Relaxed structures: SrZnGa2Sn

One point defect at a time was put into SrZnGa2Sn: Ga vacancy (5-fold site); Sn interstitial. The perfect cell has 25 atoms. Its lattice was held, and the atoms relaxed.

SrZnGa2Sn (Imm2), relaxed in r2SCAN:
{"group": "Imm2", "cell": {"a": 4.481, "b": 4.583, "c": 11.058}, "sites": [["Ga", "2a", 0, 0, 0.6058], ["Ga", "2b", 0, 0.5, 0.749], ["Sn", "2b", 0, 0.5, 0.2506], ["Sr", "2a", 0, 0, 0.9995], ["Zn", "2a", 0, 0, 0.3831]]}

SrZnGa2Sn (Imm2), relaxed in r2SCAN+rVV10:
{"group": "Imm2", "cell": {"a": 4.455, "b": 4.552, "c": 11.016}, "sites": [["Ga", "2a", 0, 0, 0.6056], ["Ga", "2b", 0, 0.5, 0.7489], ["Sn", "2b", 0, 0.5, 0.2508], ["Sr", "2a", 0, 0, 0.9994], ["Zn", "2a", 0, 0, 0.3833]]}

A neutral Ga vacancy (5-fold site) in SrZnGa2Sn (Imm2), 25-atom cell, relaxed in r2SCAN:
24
Lattice="-6.7212 -2.2914 -5.5291 -6.7212 -2.2914 5.5291 -2.2404 6.8741 5.5291" pbc="T T T"
Sr -6.721 -2.291 -5.457
Ga -9.043 -2.331 -2.73
Sn -6.738 0.075 -2.712
Zn -6.721 -2.291 -1.486
Sr -8.967 -0.002 0.005
Sr -4.434 0.008 -0.04
Ga -11.164 -2.29 1.249
Ga -6.709 2.223 1.202
Ga -11.24 2.29 1.249
Ga -2.253 2.36 1.202
Sn -8.713 -2.305 2.614
Ga -6.715 -0.031 2.714
Ga -11.202 0 2.778
Sn -8.945 2.217 2.817
Sn -4.481 2.291 2.835
Ga -6.64 4.623 2.799
Zn -8.96 -0.094 4.238
Zn -13.444 0.094 4.238
Zn -4.54 -0.048 4.269
Zn -4.422 4.631 4.269
Sr -11.249 2.284 5.489
Sr -6.716 2.293 5.534
Sn -6.97 4.596 8.143
Ga -8.968 2.322 8.243

A neutral Ga vacancy (5-fold site) in SrZnGa2Sn (Imm2), 25-atom cell, relaxed in PBEsol:
24
Lattice="-6.686 -2.2679 -5.4908 -6.686 -2.2679 5.4908 -2.2287 6.8037 5.4908" pbc="T T T"
Sr -6.686 -2.268 -5.456
Ga -8.943 -2.292 -2.69
Sn -6.705 -0.032 -2.676
Zn -6.686 -2.268 -1.113
Sr -4.406 0.029 -0.059
Sr -8.936 0.029 0.014
Ga -11.094 -2.282 1.236
Ga -6.684 2.238 1.157
Ga -11.192 2.282 1.236
Ga -2.23 2.298 1.157
Sn -8.602 -2.288 2.532
Ga -11.143 0 2.74
Ga -6.677 0.018 2.69
Sn -8.896 2.3 2.815
Sn -4.457 2.268 2.804
Ga -6.658 4.56 2.801
Zn -8.904 -0.076 4.154
Zn -4.489 -0.068 4.226
Zn -13.383 0.076 4.154
Zn -4.426 4.604 4.226
Sr -11.195 2.239 5.431
Sr -6.665 2.239 5.505
Sn -6.999 4.556 8.023
Ga -8.924 2.249 8.181

A neutral Ga vacancy (5-fold site) in SrZnGa2Sn (Imm2), 25-atom cell, relaxed in r2SCAN+rVV10:
24
Lattice="-6.682 -2.2762 -5.5082 -6.682 -2.2762 5.5082 -2.2273 6.8285 5.5082" pbc="T T T"
Sr -6.682 -2.276 -5.441
Ga -8.978 -2.313 -2.715
Sn -6.697 0.055 -2.699
Zn -6.682 -2.276 -1.407
Sr -8.916 0.002 0.006
Sr -4.411 0.01 -0.042
Ga -11.097 -2.278 1.24
Ga -6.672 2.216 1.191
Ga -11.176 2.278 1.24
Ga -2.237 2.336 1.191
Sn -8.65 -2.29 2.592
Ga -6.676 -0.025 2.7
Ga -11.137 0 2.765
Sn -8.894 2.221 2.809
Sn -4.455 2.276 2.822
Ga -6.614 4.589 2.793
Zn -8.905 -0.091 4.214
Zn -4.509 -0.053 4.249
Zn -13.368 0.091 4.214
Zn -4.401 4.605 4.249
Sr -11.18 2.266 5.467
Sr -6.675 2.274 5.514
Sn -6.941 4.566 8.1
Ga -8.915 2.301 8.208

A neutral Sn interstitial in SrZnGa2Sn (Imm2), 25-atom cell, relaxed in r2SCAN:
26
Lattice="-6.7212 -2.2914 -5.5291 -6.7212 -2.2914 5.5291 -2.2404 6.8741 5.5291" pbc="T T T"
Ga -8.826 -2.259 -2.901
Sn -6.721 0 -2.74
Zn -10.782 -2.271 -1.292
Zn -6.756 -2.275 -1.306
Sr -9.001 0.008 0.024
Sr -4.441 -0.008 0.024
Sr -8.935 3.99 0.117
Ga -11.184 -2.33 1.172
Ga -6.815 -2.309 1.187
Ga -6.628 2.309 1.187
Ga -2.258 2.33 1.172
Ga -11.202 2.291 1.282
Ga -6.721 0 2.302
Ga -11.337 -0.032 2.629
Ga -6.714 4.62 2.737
Sn -8.94 -2.293 2.857
Sn -8.91 2.224 2.878
Sn -4.502 2.293 2.857
Zn -13.407 -0.017 4.223
Zn -9.382 -0.021 4.237
Zn -4.481 4.583 4.258
Sn -6.721 0 4.894
Sr -11.202 2.291 5.586
Sr -6.748 2.884 5.646
Ga -8.969 2.254 8.266
Sn -6.773 4.65 8.407

A neutral Sn interstitial in SrZnGa2Sn (Imm2), 25-atom cell, relaxed in PBEsol:
26
Lattice="-6.686 -2.2679 -5.4908 -6.686 -2.2679 5.4908 -2.2287 6.8037 5.4908" pbc="T T T"
Ga -8.778 -2.243 -2.882
Sn -6.686 0 -2.737
Zn -6.708 -2.263 -1.31
Zn -10.683 -2.246 -1.249
Sr -8.951 0.024 0.008
Sr -4.421 -0.024 0.008
Sr -8.894 3.969 0.158
Ga -6.574 2.314 1.148
Ga -11.113 -2.307 1.172
Ga -2.259 2.307 1.172
Ga -11.143 2.268 1.286
Ga -6.686 0 2.201
Ga -11.28 -0.025 2.608
Ga -6.662 4.564 2.736
Sn -8.877 -2.255 2.858
Sn -8.825 2.172 2.868
Sn -4.495 2.255 2.858
Zn -13.35 -0.005 4.181
Zn -9.375 -0.022 4.241
Zn -4.457 4.536 4.257
Sn -6.686 0 4.783
Sr -11.143 2.268 5.544
Sr -6.707 2.835 5.649
Ga -9.026 4.49 6.639
Ga -8.938 2.24 8.226
Sn -6.776 4.632 8.358

A neutral Sn interstitial in SrZnGa2Sn (Imm2), 25-atom cell, relaxed in r2SCAN+rVV10:
26
Lattice="-6.682 -2.2762 -5.5082 -6.682 -2.2762 5.5082 -2.2273 6.8285 5.5082" pbc="T T T"
Ga -8.774 -2.243 -2.892
Sn -6.682 0 -2.73
Zn -10.71 -2.256 -1.283
Zn -6.717 -2.26 -1.299
Sr -8.947 0.011 0.023
Sr -4.417 -0.011 0.023
Sr -8.884 3.965 0.12
Ga -11.119 -2.317 1.164
Ga -6.779 -2.298 1.179
Ga -6.585 2.298 1.179
Ga -2.245 2.317 1.164
Ga -11.137 2.276 1.277
Ga -6.682 0 2.287
Ga -11.273 -0.033 2.616
Ga -6.674 4.587 2.728
Sn -8.89 -2.276 2.849
Sn -4.474 2.276 2.849
Sn -8.853 2.207 2.869
Zn -13.329 -0.016 4.209
Zn -9.336 -0.021 4.226
Zn -4.455 4.552 4.247
Sn -6.682 0 4.868
Sr -11.137 2.276 5.562
Sr -6.708 2.864 5.629
Ga -8.917 2.242 8.236
Sn -6.739 4.622 8.377
